Relaxed structures: NaO3Br

Films of NaO3Br with (001) faces were cut to different thicknesses. Each has the bulk's composition, and bare surfaces. The in-plane lattice was held at the bulk's, and all atoms relaxed.

NaO3Br (P213), relaxed in r2SCAN (VASP) (doubtful):
{"group": "P2_13", "cell": {"a": 6.653}, "sites": [["Br", "4a", 0.097, 0.597, 0.903], ["Na", "4a", 0.0785, 0.0785, 0.0785], ["O", "12b", 0.0057, 0.2164, 0.4011]]}

NaO3Br (P213), relaxed in PBEsol (Quantum ESPRESSO):
{"group": "P2_13", "cell": {"a": 6.696}, "sites": [["Br", "4a", 0.096, 0.596, 0.904], ["Na", "4a", 0.0773, 0.0773, 0.0773], ["O", "12b", 0.0111, 0.2173, 0.4024]]}

The (001) surface of NaO3Br (P213), 6.7 Å film, relaxed in r2SCAN (VASP) (doubtful):
20
Lattice="6.6536 0 0 0 6.6536 0 0 0 19.2344" pbc="T T F"
O 2.572 3.185 6.606
Br 3.923 3.918 7.194
O 6.559 5.179 7.286
Na 0.529 2.81 7.573
O 1.411 0.65 7.851
O 4.802 2.659 7.877
O 3.4 4.83 8.501
Br 0.597 6.017 8.541
Na 3.753 0.61 8.568
O 5.955 0.084 9.336
O 0.698 3.411 9.898
O 3.254 1.503 10.733
Br 6.057 2.69 10.693
Na 2.901 3.937 10.666
O 5.243 3.977 11.383
O 1.851 5.985 11.358
Na 6.124 6.136 11.662
O 0.094 1.852 11.949
Br 2.731 0.591 12.04
O 4.081 6.512 12.629

The (001) surface of NaO3Br (P213), 6.7 Å film, relaxed in PBEsol (Quantum ESPRESSO):
20
Lattice="6.6959 0 0 0 6.6959 0 0 0 19.2344" pbc="T T F"
O 2.628 3.19 6.552
Br 3.963 3.938 7.2
O 6.575 5.21 7.267
Na 0.562 2.837 7.573
O 1.428 0.646 7.822
O 4.847 2.676 7.908
Na 3.77 0.606 8.541
O 3.384 4.86 8.498
Br 0.59 6.058 8.527
O 5.991 0.11 9.333
O 0.704 3.458 9.902
O 3.312 1.512 10.736
Br 6.106 2.71 10.708
Na 2.925 3.954 10.694
O 1.848 6.024 11.326
O 5.268 3.994 11.413
Na 6.134 6.185 11.662
Br 2.733 0.59 12.034
O 0.121 1.862 11.967
O 4.068 6.538 12.682

The (001) surface of NaO3Br (P213), 10.0 Å film, relaxed in r2SCAN (VASP):
30
Lattice="6.6536 0 0 0 6.6536 0 0 0 22.5708" pbc="T T F"
O 2.592 3.081 6.6
Br 3.938 3.816 7.198
O 6.529 5.122 7.331
Na 0.554 2.735 7.562
O 4.838 2.551 7.845
O 1.423 0.567 7.87
Na 3.786 0.48 8.517
O 3.413 4.699 8.523
Br 0.598 5.95 8.577
O 5.98 0.039 9.392
O 0.69 3.307 9.891
O 3.34 1.49 10.601
Br 6.015 2.654 10.665
Na 2.844 3.871 10.76
O 1.926 6.008 11.215
O 5.253 3.973 11.356
Na 6.171 6.109 11.81
Br 2.688 0.673 11.905
O 0.014 1.837 11.97
O 4.017 0.02 12.68
O 2.653 3.288 13.179
Br 3.925 4.03 13.994
O 0.086 5.281 14.048
Na 0.459 2.847 14.054
O 1.511 0.776 14.726
O 4.749 2.76 14.7
Na 3.881 0.592 15.009
O 3.202 4.858 15.24
Br 0.611 6.165 15.372
O 5.919 0.246 15.971

The (001) surface of NaO3Br (P213), 10.0 Å film, relaxed in PBEsol (Quantum ESPRESSO):
30
Lattice="6.6959 0 0 0 6.6959 0 0 0 22.5708" pbc="T T F"
O 2.648 3.108 6.537
Br 3.976 3.86 7.197
O 6.544 5.174 7.3
Na 0.58 2.782 7.539
O 1.433 0.587 7.833
O 4.878 2.594 7.878
Na 3.8 0.505 8.498
O 3.39 4.757 8.507
Br 0.59 6.012 8.552
O 6.011 0.074 9.382
O 0.681 3.371 9.876
O 3.397 1.513 10.612
Br 6.058 2.673 10.664
Na 2.862 3.903 10.768
O 1.924 6.064 11.18
O 5.272 3.979 11.39
Na 6.21 6.141 11.803
Br 2.71 0.675 11.907
O 0.049 1.835 11.959
O 4.029 6.672 12.695
O 2.663 3.274 13.188
Br 3.938 4.032 14.018
Na 0.452 2.843 14.073
O 0.042 5.287 14.063
O 1.53 0.754 14.693
O 4.781 2.761 14.738
Na 3.928 0.566 15.032
O 3.196 4.869 15.271
Br 0.628 6.183 15.374
O 5.996 0.24 16.034

The (001) surface of NaO3Br (P213), 13.3 Å film, relaxed in r2SCAN (VASP):
40
Lattice="6.6536 0 0 0 6.6536 0 0 0 25.9071" pbc="T T F"
O 2.581 3.126 6.604
Br 3.925 3.866 7.201
O 6.524 5.166 7.328
Na 0.539 2.783 7.567
O 1.414 0.615 7.868
O 4.824 2.605 7.857
Na 3.767 0.539 8.532
O 3.398 4.755 8.52
Br 0.591 5.997 8.575
O 5.971 0.086 9.387
O 0.689 3.357 9.899
O 3.377 1.512 10.641
Br 6.01 2.703 10.668
Na 2.843 3.914 10.747
O 1.92 6.05 11.22
O 5.227 4.023 11.332
Na 6.149 6.166 11.784
Br 2.689 0.698 11.932
O 6.652 1.9 11.986
O 3.992 0.022 12.732
O 2.662 3.349 13.175
O 0.002 5.227 13.922
Br 3.964 4.025 13.975
Na 0.505 2.839 14.123
O 1.426 0.697 14.575
O 4.734 2.723 14.687
Na 3.811 0.587 15.16
Br 0.644 6.029 15.239
O 3.277 4.839 15.266
O 5.965 0.03 16.008
O 0.683 3.412 16.52
Br 6.063 2.67 17.332
O 3.256 1.428 17.387
Na 2.886 3.866 17.375
O 5.239 3.942 18.039
O 1.83 5.931 18.051
Na 6.114 6.11 18.34
O 0.129 1.839 18.579
Br 2.728 0.539 18.706
O 4.073 6.453 19.303

The (001) surface of NaO3Br (P213), 13.3 Å film, relaxed in PBEsol (Quantum ESPRESSO):
40
Lattice="6.6959 0 0 0 6.6959 0 0 0 25.9071" pbc="T T F"
O 2.636 3.145 6.522
Br 3.964 3.896 7.184
O 6.541 5.213 7.29
Na 0.569 2.819 7.531
O 1.431 0.626 7.828
O 4.864 2.63 7.869
Na 3.794 0.538 8.5
O 3.377 4.793 8.493
Br 0.586 6.049 8.543
O 6.007 0.113 9.371
O 0.671 3.416 9.868
O 3.424 1.518 10.635
Br 6.049 2.715 10.658
Na 2.85 3.924 10.742
O 1.916 6.089 11.183
O 5.244 4.023 11.361
Na 6.183 6.196 11.772
Br 2.708 0.687 11.923
O 0.038 1.895 11.964
O 4.006 6.673 12.735
O 2.69 3.325 13.172
O 6.658 5.243 13.943
Br 3.988 4.035 13.985
Na 0.512 2.848 14.135
O 1.452 0.676 14.547
O 4.78 2.741 14.724
Na 3.846 0.577 15.165
Br 0.647 6.063 15.249
O 3.272 4.866 15.272
O 6.025 0.068 16.039
O 0.688 3.46 16.536
O 3.319 1.446 17.414
Br 6.11 2.701 17.364
Na 2.902 3.886 17.407
O 1.831 5.978 18.038
O 5.265 3.974 18.079
Na 6.127 6.167 18.376
O 0.155 1.865 18.617
Br 2.731 0.548 18.723
O 4.06 6.492 19.385
